Relaxed structures: MgO

Shear strain was applied to MgO between [1-100] and [11-20]. The strain is the decrease of the right angle between them, in hundredths of a radian. Only the atoms relaxed in the strained cells.

MgO (P3m1), relaxed in AM05 (SIESTA):
{"group": "P3m1", "cell": {"a": 3.298, "c": 15.62}, "sites": [["Mg", "1a", 0, 0, 0.3325], ["Mg", "1a", 0, 0, 0.6641], ["Mg", "1a", 0, 0, 0.9987], ["Mg", "1b", "1/3", "2/3", 0.1671], ["Mg", "1b", "1/3", "2/3", 0.4979], ["Mg", "1c", "2/3", "1/3", 0.8324], ["O", "1a", 0, 0, 0.1281], ["O", "1a", 0, 0, 0.4603], ["O", "1a", 0, 0, 0.7934], ["O", "1b", "1/3", "2/3", 0.2949], ["O", "1b", "1/3", "2/3", 0.6257], ["O", "1c", "2/3", "1/3", 0.9603]]}

MgO (P3m1), +1.2% shear strain between [1-100] and [11-20], relaxed in r2SCAN (our DFT code):
12
Lattice="2.8298 1.6451 0 -2.8103 1.6112 0 0 0 15.4855" pbc="T T T"
O 0 0.002 1.977
Mg -0.93 1.634 2.587
O -0.931 1.636 4.561
Mg 0 0.003 5.151
O 0 0.001 7.125
Mg -0.93 1.634 7.715
O -0.931 1.636 9.69
Mg 0 0.003 10.289
O 0.02 3.247 12.284
Mg 0.95 1.615 12.894
O 0.95 1.613 14.869
Mg 0.02 3.246 15.467

MgO (P3m1), +1.2% shear strain between [1-100] and [11-20], relaxed in PBEsol (our DFT code):
12
Lattice="2.8376 1.6496 0 -2.818 1.6157 0 0 0 15.5103" pbc="T T T"
O 0 0.002 1.981
Mg -0.933 1.639 2.59
O -0.933 1.641 4.569
Mg 0 0.004 5.158
O 0 0.001 7.138
Mg -0.933 1.638 7.727
O -0.933 1.641 9.707
Mg 0 0.003 10.305
O 0.02 3.256 12.304
Mg 0.953 1.619 12.913
O 0.953 1.617 14.893
Mg 0.02 3.254 15.491

MgO (P3m1), +2.4% shear strain between [1-100] and [11-20], relaxed in r2SCAN (our DFT code):
12
Lattice="2.8396 1.662 0 -2.8005 1.5943 0 0 0 15.4855" pbc="T T T"
O 0 0.003 1.977
Mg -0.921 1.64 2.586
O -0.921 1.644 4.561
Mg -0.001 0.007 5.151
O 0 0.003 7.125
Mg -0.921 1.639 7.716
O -0.921 1.644 9.691
Mg -0.001 0.007 10.289
O 0.04 3.238 12.284
Mg 0.961 1.602 12.894
O 0.961 1.598 14.869
Mg 0.04 3.235 15.467

MgO (P3m1), +2.4% shear strain between [1-100] and [11-20], relaxed in PBEsol (our DFT code):
12
Lattice="2.8474 1.6666 0 -2.8082 1.5987 0 0 0 15.5103" pbc="T T T"
O -0.001 0.004 1.981
Mg -0.924 1.645 2.59
O -0.924 1.649 4.569
Mg -0.001 0.007 5.158
O -0.001 0.003 7.138
Mg -0.924 1.644 7.727
O -0.924 1.649 9.707
Mg -0.001 0.007 10.305
O 0.04 3.247 12.305
Mg 0.964 1.605 12.913
O 0.964 1.602 14.893
Mg 0.041 3.243 15.491

MgO (P3m1), +2.4% shear strain between [1-100] and [11-20], relaxed in AM05 (SIESTA):
12
Lattice="2.8752 1.6828 0 -2.8356 1.6143 0 0 0 15.6257" pbc="T T T"
O 0 0.004 2
Mg -0.933 1.661 2.61
O -0.933 1.664 4.607
Mg 0 0.006 5.195
O 0 0.001 7.192
Mg -0.933 1.658 7.781
O -0.933 1.664 9.778
Mg 0 0.007 10.377
O 0.041 3.279 12.397
Mg 0.973 1.622 13.007
O 0.973 1.62 15.006
Mg 0.041 3.278 15.606

MgO (P3m1), +3.6% shear strain between [1-100] and [11-20], relaxed in r2SCAN (our DFT code):
12
Lattice="2.8493 1.6789 0 -2.7907 1.5774 0 0 0 15.4855" pbc="T T T"
O -0.001 0.005 1.977
Mg -0.913 1.645 2.586
O -0.913 1.651 4.561
Mg -0.001 0.01 5.151
O -0.001 0.004 7.125
Mg -0.913 1.645 7.716
O -0.913 1.651 9.691
Mg -0.001 0.01 10.289
O 0.061 3.229 12.284
Mg 0.973 1.589 12.894
O 0.973 1.583 14.869
Mg 0.062 3.224 15.467

MgO (P3m1), +3.6% shear strain between [1-100] and [11-20], relaxed in PBEsol (our DFT code):
12
Lattice="2.8572 1.6835 0 -2.7984 1.5817 0 0 0 15.5103" pbc="T T T"
O -0.001 0.005 1.981
Mg -0.915 1.651 2.589
O -0.916 1.657 4.569
Mg -0.002 0.011 5.158
O -0.001 0.004 7.138
Mg -0.915 1.65 7.727
O -0.915 1.657 9.707
Mg -0.001 0.011 10.305
O 0.062 3.237 12.305
Mg 0.976 1.592 12.913
O 0.976 1.586 14.894
Mg 0.062 3.232 15.491

MgO (P3m1), +3.6% shear strain between [1-100] and [11-20], relaxed in AM05 (SIESTA):
12
Lattice="2.8851 1.7 0 -2.8257 1.5972 0 0 0 15.6257" pbc="T T T"
O -0.001 0.009 2
Mg -0.924 1.67 2.61
O -0.924 1.674 4.607
Mg -0.001 0.011 5.195
O -0.001 0.005 7.192
Mg -0.923 1.667 7.781
O -0.925 1.672 9.778
Mg -0.002 0.009 10.377
O 0.062 3.266 12.397
Mg 0.984 1.604 13.007
O 0.985 1.601 15.006
Mg 0.062 3.263 15.606
